Mg3GaP (Pm-3m)

Mg3GaP was modelled from Zn3GaN (Pm-3m; itself made from Mn3IrN by substitution) by replacing Zn by Cu, then replacing Cu by Mg, then replacing N by P.

The geometry is from PBEsol (Quantum ESPRESSO, 50 Ry cutoff) under symmetry constraints. Values from the machine-learned potential PET-MAD-S 1.6 and RPBE (our DFT code) follow a separate relaxation.

Computing times, on virtual CPUs of a shared Intel Xeon (Granite Rapids) server
Method | k-points | One run
PBEsol (Quantum ESPRESSO) | 9×9×9 | 2 min on 2 CPUs
RPBE (our DFT code) | 9×9×9 | not given
PET-MAD-S 1.6 | n/a | under 1 s on 1 CPU
One run is the wall time to compute the 5-atom cell from scratch, at fixed geometry with those k-points, plus any analysis of its bands, orbitals and charges, which differs between methods.

A machine-learned potential finds that this structure, once disturbed, distorts and gains at least 212 meV per atom. The density of states is a broadened average over interpolated bands, and can be 20% or more from the value at the Fermi level itself. The formation energy's elemental references include orthorhombic P.

Property | PBEsol | PET-MAD-S 1.6 | RPBE
Formation energy (eV/atom) | −0.017 | −0.058 | −0.047
Volume per atom (Å³) | 22.68 | 22.68 | 24.03
Bulk modulus (GPa) | 45 | 45 | 40
Density of states at E_F (states/eV per atom) | 0.53 | n/a | 0.55
Shear modulus (GPa) | 20 | 20 | 18
Debye temperature from elasticity (K) | 332 | 332 | 318
Highest phonon at Γ (cm⁻¹) | n/a | 485 | n/a

It has no band gap in PBEsol.

At 0 K, PBEsol in the program VASP finds it unstable, with imaginary vibration at the zone centre (down to 90i cm⁻¹).

data_Mg3GaP
_symmetry_space_group_name_H-M 'Pm-3m'
_symmetry_Int_Tables_number 221
_cell_length_a 4.84
_cell_length_b 4.84
_cell_length_c 4.84
_cell_angle_alpha 90
_cell_angle_beta 90
_cell_angle_gamma 90
loop_
_atom_site_label
_atom_site_fract_x
_atom_site_fract_y
_atom_site_fract_z
P1 0.5 0.5 0.5
Mg1 0 0.5 0.5
Ga1 0 0 0